Trigonal NaLi2AcSb2 from first principles

The starting structure is a calculated one from the Alexandria database (agm004745565).

How was it computed?
PBEsol: plane-wave DFT (VASP), gave the structure
HSE06: hybrid DFT (VASP), relaxed for itself
PET-OMat-S: machine-learned potential, relaxed for itself

Computing times, on virtual CPUs of a shared Intel Xeon server
Method | k-points | One run
PBEsol (VASP) | 6×6×4 | 57 s on 1 CPU
r2SCAN (VASP) | 6×6×4 | 2.8 min on 1 CPU
mBEEF (VASP) | 6×6×4 | 2.9 min on 1 CPU
B1WC (VASP) | 4×4×2 | 2.4 min on 4 CPUs
HSE06 (VASP) | 4×4×2 | 1.9 min on 6 CPUs
PET-OMat-S | n/a | under 1 s on 1 CPU
One run is the wall time to compute the 6-atom cell from scratch, at fixed geometry with those k-points, plus any analysis of its bands, orbitals and charges, which differs between methods. Semilocal runs correct the energies, forces and stresses of B1WC (VASP) and HSE06 (VASP) for a coarse k-mesh, and a single run's time leaves them out.

Spin-orbit coupling is left out of the properties listed below, though the crystal holds Ac and Sb. The HSE06 k-mesh is coarse, which can put its gap about 0.05 eV off.

Where are the atoms?
data_NaLi2AcSb2
_symmetry_space_group_name_H-M 'P-3m1'
_symmetry_Int_Tables_number 164
_cell_length_a 4.755
_cell_length_b 4.755
_cell_length_c 7.714
_cell_angle_alpha 90
_cell_angle_beta 90
_cell_angle_gamma 120
loop_
_atom_site_label
_atom_site_fract_x
_atom_site_fract_y
_atom_site_fract_z
Li1 0.3333 0.6667 0.1505
Na1 0 0 0
Sb1 0.6667 0.3333 0.2434
Ac1 0 0 0.5

What does the calculation predict?
Band gap (eV): PBEsol gives 0.33, HSE06 gives 0.81
Formation energy (eV/atom): PBEsol gives −0.832, HSE06 gives −0.977, PET-OMat-S gives −0.819
Volume per atom (Å³): PBEsol gives 25.17, HSE06 gives 25.74, PET-OMat-S gives 26.07
Bulk modulus (GPa): PBEsol gives 40, PET-OMat-S gives 36
Harmonic-mean electron mass (m_e): PBEsol gives 0.322, HSE06 gives 0.376
Harmonic-mean hole mass (m_e): PBEsol gives 0.26, HSE06 gives 0.26

In PBEsol the gap is indirect; the valence edge is mainly Sb p; the conduction edge is mainly Ac d.

What is known of its stability?
At 0 K, PBEsol finds no imaginary vibration at the zone centre.